Relaxed structures: Cu2GeSe3

Biaxial strain was applied to Cu2GeSe3 in the (001) plane. Positive strain is tensile. Indices refer to the conventional cell of the ordered crystal (Imm2). The atoms and the rest of the lattice relaxed, so that the only stress is the imposed one.

Cu2GeSe3 (Imm2), -0.5% biaxial strain in the (001) plane, relaxed in PBE (GPAW):
{"group": "Imm2", "cell": {"a": 4.032, "b": 11.823, "c": 5.635}, "sites": [["Cu", "4d", 0, 0.1672, 0.2625], ["Ge", "2b", 0, 0.5, 0.2338], ["Se", "2a", 0, 0, 0.0072], ["Se", "4d", 0, 0.3293, 0.998]]}

Cu2GeSe3 (Imm2), -1% biaxial strain in the (001) plane, relaxed in r2SCAN (VASP):
{"group": "Imm2", "cell": {"a": 3.946, "b": 11.611, "c": 5.608}, "sites": [["Cu", "4d", 0, 0.1668, 0.738], ["Ge", "2b", 0, 0.5, 0.7678], ["Se", "2a", 0, 0, 0.9942], ["Se", "4d", 0, 0.3296, 0]]}

Cu2GeSe3 (Imm2), -1% biaxial strain in the (001) plane, relaxed in PBE (GPAW):
{"group": "Imm2", "cell": {"a": 4.011, "b": 11.764, "c": 5.67}, "sites": [["Cu", "4d", 0, 0.167, 0.2626], ["Ge", "2b", 0, 0.5, 0.2335], ["Se", "2a", 0, 0, 0.0067], ["Se", "4d", 0, 0.329, 0.9983]]}

Cu2GeSe3 (Imm2), -1.5% biaxial strain in the (001) plane, relaxed in r2SCAN (VASP):
{"group": "Imm2", "cell": {"a": 3.926, "b": 11.553, "c": 5.643}, "sites": [["Cu", "4d", 0, 0.1665, 0.2621], ["Ge", "2b", 0, 0.5, 0.232], ["Se", "2a", 0, 0, 0.0052], ["Se", "4d", 0, 0.3293, 0.0004]]}

Cu2GeSe3 (Imm2), -1.5% biaxial strain in the (001) plane, relaxed in PBE (GPAW):
{"group": "Imm2", "cell": {"a": 3.991, "b": 11.704, "c": 5.705}, "sites": [["Cu", "4d", 0, 0.1667, 0.7373], ["Ge", "2b", 0, 0.5, 0.7669], ["Se", "2a", 0, 0, 0.9939], ["Se", "4d", 0, 0.3288, 0.0013]]}

Cu2GeSe3 (Imm2), -1.5% biaxial strain in the (001) plane, other dimensions held, relaxed in r2SCAN (VASP):
{"group": "Imm2", "cell": {"a": 3.926, "b": 11.553, "c": 5.54}, "sites": [["Cu", "4d", 0, 0.1667, 0.7379], ["Ge", "2b", 0, 0.5, 0.7677], ["Se", "2a", 0, 0, 0.9935], ["Se", "4d", 0, 0.3294, 0.0005]]}

Cu2GeSe3 (Imm2), -1.5% biaxial strain in the (001) plane, other dimensions held, relaxed in PBE (GPAW):
{"group": "Imm2", "cell": {"a": 3.991, "b": 11.704, "c": 5.599}, "sites": [["Cu", "4d", 0, 0.1668, 0.7373], ["Ge", "2b", 0, 0.5, 0.7665], ["Se", "2a", 0, 0, 0.9927], ["Se", "4d", 0, 0.3288, 0.0021]]}
